Computed properties of YSc2In2N5 (Cmmm)

YSc2In2N5 was modelled from YSc2In2N5 (I4mm; itself made from ScN by substitution) by rearranging the Y and In atoms into a pattern of space group Cmmm.

Method
VASP relaxed the cell in r2SCAN, with PBE PAW potentials (N, Sc_sv, Y_sv, In_d), a 520 eV cutoff, Gaussian smearing of 0.02 eV. That geometry also served for the hybrid HSEsol (VASP).

Computing times, on virtual CPUs of a shared server
Method | k-points | One run
r2SCAN (VASP) | 4×5×4 | not given
r2SCAN (GPAW) | 4×5×4 | 84 min on 8 CPUs
r2SCAN+rVV10 (VASP) | 4×5×4 | not given
HSEsol (VASP) | 3×3×3 | not given
One run is the wall time to compute the 20-atom cell from scratch, at fixed geometry with those k-points, plus any analysis of its bands, orbitals and charges, which differs between methods.

The HSEsol k-mesh misses a band edge, which was reached by a step of 0.51 eV along the r2SCAN bands.

Structure
The crystal is orthorhombic (Cmmm). Its primitive cell in POSCAR format:
YSc2In2N5
1.0
3.304 3.304 0
3.2994 -3.2994 0
1.652 1.652 -11.6199
N Sc Y In
10 4 2 4
Direct
0.0955 0 0.8091
0.5962 0.5 0.8076
0.2033 0.5 0.5933
0.7041 0 0.5918
0.3016 0 0.3968
0.8016 0.5 0.3968
0.3998 0.5 0.2004
0.8998 0 0.2004
0.498 0 0.0041
0.998 0.5 0.0041
0.997 0 0.0061
0.4969 0.5 0.0062
0.3027 0.5 0.3947
0.8026 0 0.3948
0.2013 0 0.5974
0.5983 0 0.8035
0.702 0.5 0.5959
0.0975 0.5 0.805
0.3998 0 0.2004
0.8998 0.5 0.2004

Properties
Property | r2SCAN | HSEsol
Band gap (eV) | 1.06 | 1.55
Formation energy (eV/atom) | −1.207 | n/a
Volume per atom (Å³) | 12.67 | n/a
Harmonic-mean electron mass (m_e) | 0.170 | n/a

In r2SCAN the gap is indirect; the valence edge is mainly N p; the conduction edge is mainly In s and N s. PBE in the program VASP disagrees on the band gap, giving 0.54 eV. Local-orbital PBE in the program CP2K disagrees on the band gap, giving 0.58 eV.

Stability
At 0 K, the machine-learned potential SevenNet-l3i5 finds no imaginary vibration in a supercell of 80 atoms. In r2SCAN another ordering, of space group I4/mmm, lies 11 meV/atom lower.